Relaxed structures: AuCu3In2

In AuCu3In2, every Cu atom was replaced by Ni or Ag. Each began in the structure of AuCu3In2, and the atoms and the lattice relaxed within its symmetry.

AuNi3In2 (P-6m2), unstable to distortion according to a learned potential, relaxed in PBEsol (VASP):
{"group": "P-6m2", "cell": {"a": 4.404, "c": 5.382}, "sites": [["Au", "1b", 0, 0, 0.5], ["In", "1a", 0, 0, 0], ["In", "1d", "1/3", "2/3", 0.5], ["Ni", "1c", "1/3", "2/3", 0], ["Ni", "2i", "2/3", "1/3", 0.236]]}

AuAg3In2 (P-6m2), held on the lattice of AuCu3In2, relaxed in PBEsol (VASP):
{"group": "P-6m2", "cell": {"a": 4.522, "c": 5.445}, "sites": [["Ag", "1c", "1/3", "2/3", 0], ["Ag", "2i", "2/3", "1/3", 0.2478], ["Au", "1b", 0, 0, 0.5], ["In", "1a", 0, 0, 0], ["In", "1d", "1/3", "2/3", 0.5]]}
